MoAgZn2 (P4/mmm)

The starting structure is a calculated one from the Alexandria database (agm003167943).

Method
r2SCAN: meta-GGA DFT (our DFT code), gave the structure
PBEsol: plane-wave DFT (our DFT code), relaxed for itself

Computing times, on virtual CPUs of a shared AMD EPYC server
Method | k-points | One run
r2SCAN (our DFT code) | 14×14×5 | 30 s on 1 CPU
r2SCAN (VASP) | 14×14×5 | not given
PBEsol (our DFT code) | 14×14×5 | 22 s on 1 CPU
r2SCAN+SOC (our DFT code) | 14×14×5 | 45 s on 1 CPU
mBEEF (VASP) | 14×14×5 | not given
HSE06 (our DFT code) | 11×11×4 | 45 s on 2 CPUs
HSE12s (our DFT code) | 11×11×4 | 45 s on 2 CPUs
RPA@r2SCAN (VASP) | n/a | not given
PBEsol+DMFT (w2dynamics) | 20×20×6 | not given
One run is the wall time to compute the 4-atom cell from scratch, at fixed geometry with those k-points, plus any analysis of its bands, orbitals and charges, which differs between methods. The RPA's time for a cell covers about twenty starts of its program, on the primitive cell and several k-meshes, which count as one run. DMFT's k-points and times are for primitive cells, which can have fewer atoms, and one run covers its bands and all the iterations of its loop.

The plasma energy is the unscreened one, from the bands' slopes on the Fermi surface, which was sampled on a fine grid of its own, and not on the k-mesh. It is not the plasmon's energy, which is shifted by transitions between bands. Among metals that have been measured, Drude fits to optical data mostly come within 10% of such values for simple and noble metals. They are up to about 40% lower for transition metals and their compounds, and lower still for strongly correlated ones. The mean over directions is a root mean square. The product ρλ of resistivity and mean free path follows from the Fermi surface alone, which was sampled on a fine grid of its own, and not on the k-mesh. It assumes one mean free path λ for all electrons, and gives neither ρ nor λ by itself. The smaller it is, the less resistivity a thin film's or wire's surfaces add. As a guide to real films it is rough: among metals that have been measured, fits to resistivity against thickness match it for some, and are larger for most, at times tenfold. The mean over directions is a harmonic one.

Properties
Property | Method and value
Formation energy (eV/atom) | r2SCAN gives 0.040, PBEsol gives 0.027
Volume per atom (Å³) | r2SCAN gives 14.96, PBEsol gives 14.66
Drude plasma energy (mean over directions), in eV | r2SCAN gives 5.95, PBEsol gives 6.01
Resistivity times mean free path, ρλ (mean over directions), in 10⁻¹⁶ Ω m² | r2SCAN gives 11.82, PBEsol gives 11.37

It has no band gap in r2SCAN. It has none in HSE06 or HSE12s either. Dynamical mean-field theory (PBEsol+DMFT in w2dynamics; U = 3.2 eV and J = 0.53 eV on Mo d) describes the paramagnet at 600 K. Such results depend on U and J. The paramagnet is a Fermi liquid. It has a mass enhancement of 1.1 and no large unscreened d moment.

Stability
At 0 K, PBEsol finds an imaginary vibration in a supercell of 288 atoms, which may only come from too few k-points. In r2SCAN it is unstable against its elements. The RPA's numerical error is about 5 meV per atom in a crystal with a clear gap and 15 in one without, or at times three times that, so it doesn't resolve smaller differences. In RPA@r2SCAN (VASP), at the r2SCAN geometry, this crystal's formation energy from the elements is 0.021 eV/atom.

Structure
The crystal is tetragonal (P4/mmm). Its primitive cell in JSON:
{"lattice_angstrom": [[2.6999, 0.0, 0.0], [0.0, 2.6999, 0.0], [0.0, 0.0, 8.2096]], "species": ["Zn", "Zn", "Mo", "Ag"], "fractional": [[0.5, 0.5, 0.2473], [0.5, 0.5, 0.7527], [0.0, 0.0, 0.0], [0.0, 0.0, 0.5]]}